Relaxed structures: TaGeSb

Films of TaGeSb with (100) faces were cut to different thicknesses. Each has the bulk's composition, and bare surfaces. Indices refer to the conventional cell of the ordered crystal (P4/nmm). The in-plane lattice was held at the bulk's, and all atoms relaxed.

The (100) surface of TaGeSb (P4/nmm), 5.6 Å film, relaxed in r2SCAN:
9
Lattice="3.7427 0 0 0 8.1646 0 0 0 16.7153" pbc="T T F"
Sb 0 3.217 6.392
Ge 1.871 8.056 6.455
Ta 0 6.206 6.937
Ge 0 0.208 8.358
Ta 1.871 2.052 8.358
Sb 1.871 4.75 8.358
Ta 0 6.206 9.779
Sb 0 3.217 10.324
Ge 1.871 8.056 10.26

The (100) surface of TaGeSb (P4/nmm), 5.6 Å film, relaxed in PBEsol:
9
Lattice="3.7157 0 0 0 8.1251 0 0 0 16.7153" pbc="T T F"
Sb 0 3.188 6.403
Ge 1.858 8.045 6.462
Ta 0 6.167 6.937
Ge 0 0.2 8.358
Ta 1.858 2.036 8.358
Sb 1.858 4.727 8.358
Ta 0 6.167 9.778
Sb 0 3.188 10.312
Ge 1.858 8.045 10.253

The (100) surface of TaGeSb (P4/nmm), 7.4 Å film, relaxed in r2SCAN:
12
Lattice="3.7427 0 0 0 8.1646 0 0 0 18.573" pbc="T T F"
Sb 0 3.27 6.438
Ge 1.871 8.082 6.436
Ta 0 6.216 6.712
Ta 1.871 2.032 8.292
Sb 1.871 4.969 8.342
Ge 0 0.031 8.36
Sb 0 3.196 10.231
Ge 1.871 8.134 10.213
Ta 0 6.133 10.281
Ta 1.871 1.948 11.861
Ge 0 0.083 12.137
Sb 1.871 4.894 12.135

The (100) surface of TaGeSb (P4/nmm), 7.4 Å film, relaxed in PBEsol:
12
Lattice="3.7157 0 0 0 8.1251 0 0 0 18.573" pbc="T T F"
Sb 0 3.247 6.462
Ge 1.858 8.071 6.454
Ta 0 6.178 6.708
Ta 1.858 2.025 8.314
Sb 1.858 4.943 8.342
Ge 0 0.029 8.362
Sb 0 3.182 10.231
Ge 1.858 8.096 10.211
Ta 0 6.1 10.259
Ta 1.858 1.947 11.865
Ge 0 0.054 12.119
Sb 1.858 4.878 12.111

The (100) surface of TaGeSb (P4/nmm), 9.3 Å film, relaxed in r2SCAN:
15
Lattice="3.7427 0 0 0 8.1646 0 0 0 20.4306" pbc="T T F"
Sb 0 3.257 6.44
Ge 1.871 8.075 6.442
Ta 0 6.185 6.735
Ge 0 0.029 8.33
Ta 1.871 2.025 8.308
Sb 1.871 4.941 8.349
Sb 0 3.129 10.215
Ta 0 6.162 10.215
Ge 1.871 8.147 10.215
Ge 0 0.029 12.101
Ta 1.871 2.025 12.122
Sb 1.871 4.941 12.082
Ta 0 6.185 13.695
Sb 0 3.257 13.99
Ge 1.871 8.075 13.989

The (100) surface of TaGeSb (P4/nmm), 9.3 Å film, relaxed in PBEsol:
15
Lattice="3.7157 0 0 0 8.1251 0 0 0 20.4306" pbc="T T F"
Sb 0 3.233 6.474
Ge 1.858 8.055 6.458
Ta 0 6.148 6.732
Ge 0 0.023 8.339
Ta 1.858 2.015 8.333
Sb 1.858 4.922 8.357
Sb 0 3.118 10.215
Ta 0 6.126 10.215
Ge 1.858 8.105 10.215
Ge 0 0.023 12.092
Ta 1.858 2.015 12.097
Sb 1.858 4.922 12.073
Ta 0 6.148 13.698
Sb 0 3.233 13.957
Ge 1.858 8.055 13.972

The (100) surface of TaGeSb (P4/nmm), 11.1 Å film, relaxed in r2SCAN:
18
Lattice="3.7427 0 0 0 8.1646 0 0 0 22.2883" pbc="T T F"
Sb 0 3.269 6.442
Ge 1.871 8.087 6.43
Ta 0 6.211 6.726
Ge 0 0.047 8.325
Ta 1.871 2.043 8.309
Sb 1.871 4.956 8.336
Ge 1.871 0.001 10.196
Sb 0 3.16 10.214
Ta 0 6.171 10.223
Ta 1.871 1.993 12.066
Sb 1.871 5.005 12.075
Ge 0 8.163 12.092
Sb 0 3.209 13.952
Ta 0 6.122 13.979
Ge 1.871 8.118 13.963
Ta 1.871 1.954 15.562
Sb 1.871 4.895 15.846
Ge 0 0.078 15.859

The (100) surface of TaGeSb (P4/nmm), 11.1 Å film, relaxed in PBEsol:
18
Lattice="3.7157 0 0 0 8.1251 0 0 0 22.2883" pbc="T T F"
Sb 0 3.247 6.481
Ge 1.858 8.068 6.452
Ta 0 6.174 6.736
Ge 0 0.046 8.338
Ta 1.858 2.031 8.34
Sb 1.858 4.935 8.353
Ge 1.858 0.002 10.201
Sb 0 3.146 10.223
Ta 0 6.139 10.227
Ta 1.858 1.986 12.061
Sb 1.858 4.979 12.065
Ge 0 8.123 12.088
Sb 0 3.191 13.935
Ta 0 6.094 13.948
Ge 1.858 8.079 13.95
Ta 1.858 1.951 15.553
Ge 0 0.057 15.836
Sb 1.858 4.878 15.807
